Relaxed structures: Mg2RhAu

In Mg2RhAu, one Rh atom in 8 was replaced by Mn or Cu. All runs used one cell of 32 atoms, in which the atoms and the lattice relaxed.

Mg2RhAu (Fm-3m), relaxed in HSE06:
{"group": "Fm-3m", "cell": {"a": 6.326}, "sites": [["Au", "4b", 0, 0, 0.5], ["Mg", "8c", 0.25, 0.25, 0.25], ["Rh", "4a", 0, 0, 0]]}

Mg2RhAu (Fm-3m), relaxed in HSEsol:
{"group": "Fm-3m", "cell": {"a": 6.271}, "sites": [["Au", "4b", 0, 0, 0.5], ["Mg", "8c", 0.25, 0.25, 0.25], ["Rh", "4a", 0, 0, 0]]}

Mn substituting for Rh in Mg2RhAu (Fm-3m), 1 in 8, spin-polarized, relaxed in r2SCAN:
{"group": "Fm-3m", "cell": {"a": 12.704}, "sites": [["Au", "8c", 0.25, 0.25, 0.25], ["Au", "24e", 0, 0, 0.2449], ["Mg", "32f", 0.1237, 0.1237, 0.3763], ["Mg", "32f", 0.1292, 0.1292, 0.1292], ["Mn", "4a", 0, 0, 0], ["Rh", "4b", 0, 0, 0.5], ["Rh", "24d", 0, 0.25, 0.25]]}

Mn substituting for Rh in Mg2RhAu (Fm-3m), 1 in 8, spin-polarized, relaxed in PBEsol:
{"group": "Fm-3m", "cell": {"a": 12.654}, "sites": [["Au", "8c", 0.25, 0.25, 0.25], ["Au", "24e", 0, 0, 0.2454], ["Mg", "32f", 0.1239, 0.1239, 0.3761], ["Mg", "32f", 0.1285, 0.1285, 0.1285], ["Mn", "4a", 0, 0, 0], ["Rh", "4b", 0, 0, 0.5], ["Rh", "24d", 0, 0.25, 0.25]]}

Cu substituting for Rh in Mg2RhAu (Fm-3m), 1 in 8, relaxed in r2SCAN:
{"group": "Fm-3m", "cell": {"a": 12.669}, "sites": [["Au", "8c", 0.25, 0.25, 0.25], ["Au", "24e", 0, 0, 0.2496], ["Cu", "4a", 0, 0, 0], ["Mg", "32f", 0.1246, 0.1246, 0.3754], ["Mg", "32f", 0.1259, 0.1259, 0.1259], ["Rh", "4b", 0, 0, 0.5], ["Rh", "24d", 0, 0.25, 0.25]]}

Cu substituting for Rh in Mg2RhAu (Fm-3m), 1 in 8, relaxed in PBEsol:
{"group": "Fm-3m", "cell": {"a": 12.632}, "sites": [["Au", "8c", 0.25, 0.25, 0.25], ["Au", "24e", 0, 0, 0.2499], ["Cu", "4a", 0, 0, 0], ["Mg", "32f", 0.1247, 0.1247, 0.3753], ["Mg", "32f", 0.1257, 0.1257, 0.1257], ["Rh", "4b", 0, 0, 0.5], ["Rh", "24d", 0, 0.25, 0.25]]}

Cu substituting for Rh in Mg2RhAu (Fm-3m), 1 in 8, relaxed in HSE06:
{"group": "Fm-3m", "cell": {"a": 12.69}, "sites": [["Au", "8c", 0.25, 0.25, 0.25], ["Au", "24e", 0, 0, 0.2496], ["Cu", "4a", 0, 0, 0], ["Mg", "32f", 0.1245, 0.1245, 0.3755], ["Mg", "32f", 0.1263, 0.1263, 0.1263], ["Rh", "4b", 0, 0, 0.5], ["Rh", "24d", 0, 0.25, 0.25]]}

Cu substituting for Rh in Mg2RhAu (Fm-3m), 1 in 8, relaxed in HSEsol:
{"group": "Fm-3m", "cell": {"a": 12.579}, "sites": [["Au", "8c", 0.25, 0.25, 0.25], ["Au", "24e", 0, 0, 0.2498], ["Cu", "4a", 0, 0, 0], ["Mg", "32f", 0.1245, 0.1245, 0.3755], ["Mg", "32f", 0.1261, 0.1261, 0.1261], ["Rh", "4b", 0, 0, 0.5], ["Rh", "24d", 0, 0.25, 0.25]]}
